Relaxed structures: MgSiN2

Hydrostatic pressure was applied to MgSiN2. The atoms and the lattice relaxed at each pressure.

MgSiN2 (I-42d), relaxed in r2SCAN (VASP):
{"group": "I-42d", "cell": {"a": 4.587, "c": 8.013}, "sites": [["Mg", "4a", 0, 0, 0], ["N", "8d", 0.1878, 0.75, 0.625], ["Si", "4b", 0, 0, 0.5]]}

MgSiN2 (I-42d), relaxed in WC (Quantum ESPRESSO):
{"group": "I-42d", "cell": {"a": 4.617, "c": 8.009}, "sites": [["Mg", "4a", 0, 0, 0], ["N", "8d", 0.1881, 0.75, 0.625], ["Si", "4b", 0, 0, 0.5]]}

MgSiN2 (I-42d), relaxed in LDA (SIESTA):
{"group": "I-42d", "cell": {"a": 4.598, "c": 7.9}, "sites": [["Mg", "4a", 0, 0, 0], ["N", "8d", 0.1886, 0.75, 0.625], ["Si", "4b", 0, 0, 0.5]]}

MgSiN2 (I-42d), at 5 GPa, relaxed in r2SCAN (VASP):
{"group": "I-42d", "cell": {"a": 4.56, "c": 7.909}, "sites": [["Mg", "4a", 0, 0, 0], ["N", "8d", 0.1894, 0.75, 0.625], ["Si", "4b", 0, 0, 0.5]]}

MgSiN2 (I-42d), at 5 GPa, relaxed in PBEsol (VASP):
{"group": "I-42d", "cell": {"a": 4.584, "c": 7.866}, "sites": [["Mg", "4a", 0, 0, 0], ["N", "8d", 0.1899, 0.75, 0.625], ["Si", "4b", 0, 0, 0.5]]}

MgSiN2 (I-42d), at 5 GPa, relaxed in WC (Quantum ESPRESSO):
{"group": "I-42d", "cell": {"a": 4.591, "c": 7.881}, "sites": [["Mg", "4a", 0, 0, 0], ["N", "8d", 0.1899, 0.75, 0.625], ["Si", "4b", 0, 0, 0.5]]}

MgSiN2 (I-42d), at 5 GPa, relaxed in LDA (SIESTA):
{"group": "I-42d", "cell": {"a": 4.575, "c": 7.769}, "sites": [["Mg", "4a", 0, 0, 0], ["N", "8d", 0.1903, 0.75, 0.625], ["Si", "4b", 0, 0, 0.5]]}

MgSiN2 (I-42d), at 10 GPa, relaxed in r2SCAN (VASP):
{"group": "I-42d", "cell": {"a": 4.54, "c": 7.793}, "sites": [["Mg", "4a", 0, 0, 0], ["N", "8d", 0.1908, 0.75, 0.625], ["Si", "4b", 0, 0, 0.5]]}

MgSiN2 (I-42d), at 10 GPa, relaxed in PBEsol (VASP):
{"group": "I-42d", "cell": {"a": 4.571, "c": 7.716}, "sites": [["Mg", "4a", 0, 0, 0], ["N", "8d", 0.1915, 0.75, 0.625], ["Si", "4b", 0, 0, 0.5]]}

MgSiN2 (I-42d), at 10 GPa, relaxed in WC (Quantum ESPRESSO):
{"group": "I-42d", "cell": {"a": 4.576, "c": 7.733}, "sites": [["Mg", "4a", 0, 0, 0], ["N", "8d", 0.1915, 0.75, 0.625], ["Si", "4b", 0, 0, 0.5]]}

MgSiN2 (I-42d), at 10 GPa, relaxed in LDA (SIESTA):
{"group": "I-42d", "cell": {"a": 4.564, "c": 7.611}, "sites": [["Mg", "4a", 0, 0, 0], ["N", "8d", 0.1918, 0.75, 0.625], ["Si", "4b", 0, 0, 0.5]]}

MgSiN2 (I-42d), at 20 GPa, relaxed in r2SCAN (VASP):
{"group": "I-42d", "cell": {"a": 4.53, "c": 7.493}, "sites": [["Mg", "4a", 0, 0, 0], ["N", "8d", 0.1933, 0.75, 0.625], ["Si", "4b", 0, 0, 0.5]]}

MgSiN2 (I-42d), at 20 GPa, relaxed in PBEsol (VASP):
{"group": "I-42d", "cell": {"a": 4.604, "c": 7.224}, "sites": [["Mg", "4a", 0, 0, 0], ["N", "8d", 0.1943, 0.75, 0.625], ["Si", "4b", 0, 0, 0.5]]}

MgSiN2 (I-42d), at 20 GPa, relaxed in WC (Quantum ESPRESSO):
{"group": "I-42d", "cell": {"a": 4.601, "c": 7.269}, "sites": [["Mg", "4a", 0, 0, 0], ["N", "8d", 0.1944, 0.75, 0.625], ["Si", "4b", 0, 0, 0.5]]}

MgSiN2 (I-42d), at 20 GPa, relaxed in LDA (SIESTA):
{"group": "I-42d", "cell": {"a": 4.601, "c": 7.107}, "sites": [["Mg", "4a", 0, 0, 0], ["N", "8d", 0.1945, 0.75, 0.625], ["Si", "4b", 0, 0, 0.5]]}
